Relaxed structures: HfNi4Al3

In HfNi4Al3, one Al atom in 12 (site 3 of 3) was replaced by Ga, Cd or Pb. All runs used one cell of 32 atoms, in which the atoms and the lattice relaxed.

HfNi4Al3 (P4/mmm), relaxed in HSE06:
{"group": "P4/mmm", "cell": {"a": 4.177, "c": 5.927}, "sites": [["Al", "1b", 0, 0, 0.5], ["Al", "1c", 0.5, 0.5, 0], ["Al", "1d", 0.5, 0.5, 0.5], ["Hf", "1a", 0, 0, 0], ["Ni", "4i", 0, 0.5, 0.2642]]}

HfNi4Al3 (P4/mmm), relaxed in HSE12s:
{"group": "P4/mmm", "cell": {"a": 4.171, "c": 5.91}, "sites": [["Al", "1b", 0, 0, 0.5], ["Al", "1c", 0.5, 0.5, 0], ["Al", "1d", 0.5, 0.5, 0.5], ["Hf", "1a", 0, 0, 0], ["Ni", "4i", 0, 0.5, 0.2648]]}

Ga substituting for Al (site 3 of 3) in HfNi4Al3 (P4/mmm), 1 in 12, relaxed in r2SCAN:
{"group": "I4/mmm", "cell": {"a": 8.326, "c": 11.887}, "sites": [["Al", "2a", 0, 0, 0], ["Al", "4c", 0, 0.5, 0], ["Al", "4d", 0, 0.5, 0.25], ["Al", "4e", 0, 0, 0.2485], ["Al", "8h", 0.2489, 0.2489, 0], ["Ga", "2b", 0, 0, 0.5], ["Hf", "8f", 0.25, 0.25, 0.25], ["Ni", "16n", 0, 0.2498, 0.382], ["Ni", "16n", 0, 0.2503, 0.1181]]}

Ga substituting for Al (site 3 of 3) in HfNi4Al3 (P4/mmm), 1 in 12, relaxed in PBEsol:
{"group": "I4/mmm", "cell": {"a": 8.311, "c": 11.857}, "sites": [["Al", "2a", 0, 0, 0], ["Al", "4c", 0, 0.5, 0], ["Al", "4d", 0, 0.5, 0.25], ["Al", "4e", 0, 0, 0.2487], ["Al", "8h", 0.249, 0.249, 0], ["Ga", "2b", 0, 0, 0.5], ["Hf", "8f", 0.25, 0.25, 0.25], ["Ni", "16n", 0, 0.2498, 0.3819], ["Ni", "16n", 0, 0.2502, 0.1182]]}

Ga substituting for Al (site 3 of 3) in HfNi4Al3 (P4/mmm), 1 in 12, relaxed in HSE06:
{"group": "I4/mmm", "cell": {"a": 8.356, "c": 11.863}, "sites": [["Al", "2a", 0, 0, 0], ["Al", "4c", 0, 0.5, 0], ["Al", "4d", 0, 0.5, 0.25], ["Al", "4e", 0, 0, 0.2488], ["Al", "8h", 0.249, 0.249, 0], ["Ga", "2b", 0, 0, 0.5], ["Hf", "8f", 0.25, 0.25, 0.25], ["Ni", "16n", 0, 0.2502, 0.1178], ["Ni", "16n", 0, 0.2504, 0.382]]}

Cd substituting for Al (site 3 of 3) in HfNi4Al3 (P4/mmm), 1 in 12, relaxed in r2SCAN:
{"group": "I4/mmm", "cell": {"a": 8.396, "c": 11.848}, "sites": [["Al", "2b", 0, 0, 0.5], ["Al", "4c", 0, 0.5, 0], ["Al", "4d", 0, 0.5, 0.25], ["Al", "4e", 0, 0, 0.2506], ["Al", "8h", 0.2496, 0.2496, 0.5], ["Cd", "2a", 0, 0, 0], ["Hf", "8f", 0.25, 0.25, 0.25], ["Ni", "16n", 0, 0.249, 0.3819], ["Ni", "16n", 0, 0.263, 0.1219]]}

Cd substituting for Al (site 3 of 3) in HfNi4Al3 (P4/mmm), 1 in 12, relaxed in PBEsol:
{"group": "I4/mmm", "cell": {"a": 8.378, "c": 11.816}, "sites": [["Al", "2b", 0, 0, 0.5], ["Al", "4c", 0, 0.5, 0], ["Al", "4d", 0, 0.5, 0.25], ["Al", "4e", 0, 0, 0.2499], ["Al", "8h", 0.25, 0.25, 0], ["Cd", "2a", 0, 0, 0], ["Hf", "8f", 0.25, 0.25, 0.25], ["Ni", "16n", 0, 0.249, 0.3818], ["Ni", "16n", 0, 0.2627, 0.122]]}

Cd substituting for Al (site 3 of 3) in HfNi4Al3 (P4/mmm), 1 in 12, relaxed in HSE06:
{"group": "I4/mmm", "cell": {"a": 8.424, "c": 11.832}, "sites": [["Al", "2b", 0, 0, 0.5], ["Al", "4c", 0, 0.5, 0], ["Al", "4d", 0, 0.5, 0.25], ["Al", "4e", 0, 0, 0.2502], ["Al", "8h", 0.25, 0.25, 0], ["Cd", "2a", 0, 0, 0], ["Hf", "8f", 0.25, 0.25, 0.25], ["Ni", "16n", 0, 0.2486, 0.3824], ["Ni", "16n", 0, 0.2646, 0.1221]]}

Pb substituting for Al (site 3 of 3) in HfNi4Al3 (P4/mmm), 1 in 12, relaxed in r2SCAN:
{"group": "I4/mmm", "cell": {"a": 8.414, "c": 11.934}, "sites": [["Al", "2a", 0, 0, 0], ["Al", "4c", 0, 0.5, 0], ["Al", "4d", 0, 0.5, 0.25], ["Al", "4e", 0, 0, 0.243], ["Al", "8h", 0.2446, 0.2446, 0], ["Hf", "8f", 0.25, 0.25, 0.25], ["Ni", "16n", 0, 0.25, 0.1189], ["Ni", "16n", 0, 0.2638, 0.3777], ["Pb", "2b", 0, 0, 0.5]]}

Pb substituting for Al (site 3 of 3) in HfNi4Al3 (P4/mmm), 1 in 12, relaxed in PBEsol:
{"group": "I4/mmm", "cell": {"a": 8.396, "c": 11.906}, "sites": [["Al", "2a", 0, 0, 0], ["Al", "4c", 0, 0.5, 0], ["Al", "4d", 0, 0.5, 0.25], ["Al", "4e", 0, 0, 0.2436], ["Al", "8h", 0.2449, 0.2449, 0], ["Hf", "8f", 0.25, 0.25, 0.25], ["Ni", "16n", 0, 0.2501, 0.119], ["Ni", "16n", 0, 0.2639, 0.3776], ["Pb", "2b", 0, 0, 0.5]]}

Pb substituting for Al (site 3 of 3) in HfNi4Al3 (P4/mmm), 1 in 12, relaxed in HSE06:
{"group": "I4/mmm", "cell": {"a": 8.437, "c": 11.916}, "sites": [["Al", "2b", 0, 0, 0.5], ["Al", "4c", 0, 0.5, 0], ["Al", "4d", 0, 0.5, 0.25], ["Al", "4e", 0, 0, 0.2571], ["Al", "8h", 0.2444, 0.2444, 0.5], ["Hf", "8f", 0.25, 0.25, 0.25], ["Ni", "16n", 0, 0.2498, 0.3811], ["Ni", "16n", 0, 0.2637, 0.122], ["Pb", "2a", 0, 0, 0]]}

Pb substituting for Al (site 3 of 3) in HfNi4Al3 (P4/mmm), 1 in 12, relaxed in HSE12s:
{"group": "I4/mmm", "cell": {"a": 8.423, "c": 11.885}, "sites": [["Al", "2b", 0, 0, 0.5], ["Al", "4c", 0, 0.5, 0], ["Al", "4d", 0, 0.5, 0.25], ["Al", "4e", 0, 0, 0.2575], ["Al", "8h", 0.2442, 0.2442, 0.5], ["Hf", "8f", 0.25, 0.25, 0.25], ["Ni", "16n", 0, 0.2499, 0.3815], ["Ni", "16n", 0, 0.2635, 0.1218], ["Pb", "2a", 0, 0, 0]]}
